MnZnS2 (P4/mmm)

This crystal was modelled from MnSe (Fm-3m) by replacing Se by S, then replacing 50% of the Mn by Zn in an ordered pattern.

How was it computed?
LDA: plane-wave DFT, gave the structure
PET-OMat-S: machine-learned potential, relaxed for itself
r2SCAN: meta-GGA DFT, at the LDA geometry

Computing times, on virtual CPUs of a shared Intel Xeon (Granite Rapids) server
Method | k-points | One run
LDA | 10×10×7 | 86 s on 1 CPU
r2SCAN | 10×10×7 | 79 s on 1 CPU
PET-OMat-S | n/a | under 1 s on 1 CPU
One run is the wall time to compute the 4-atom cell from scratch, at fixed geometry with those k-points, plus any analysis of its bands, orbitals and charges, which differs between methods.

The density of states is a broadened average over interpolated bands, and can be 20% or more from the value at the Fermi level itself. The formation energy's elemental references include antiferromagnetic fcc Mn and the S8 molecule. The Fermi velocity is from interpolated bands, which at times puts it 10 to 20% too low. The spins were started parallel, and another order may lie lower.

Where are the atoms?
The crystal is tetragonal (P4/mmm). Its primitive cell in POSCAR format:
MnZnS2
1.0
0 2.4461 -2.4461
0 2.4461 2.4461
4.9755 0 0
Zn Mn S
1 1 2
Direct
0 0 0
0.5 0.5 0.5
0 0 0.5
0.5 0.5 0

What does the calculation predict?
Property | LDA | PET-OMat-S | r2SCAN
Formation energy (eV/atom) | −0.498 | −0.515 | n/a
Spin moment per atom (μB) | 1.01 | n/a | 1.19
Volume per atom (Å³) | 14.89 | 16.99 | n/a
Bulk modulus (GPa) | 89 | 70 | n/a
Density of states at E_F (states/eV per atom) | 0.42 | n/a | 0.19
Shear modulus (GPa) | 52 | 40 | n/a
Debye temperature from elasticity (K) | 429 | 382 | n/a
Highest phonon at Γ (cm⁻¹) | 287 | 257 | n/a
Mean Fermi velocity (10⁵ m/s) | 5.5 | n/a | 6.2

It has no band gap in LDA, and the states at the Fermi level are mainly Mn d.

What is known of its stability?
At 0 K, LDA finds no imaginary vibration at the zone centre, though PET-OMat-S finds a vibration that is very soft or unstable.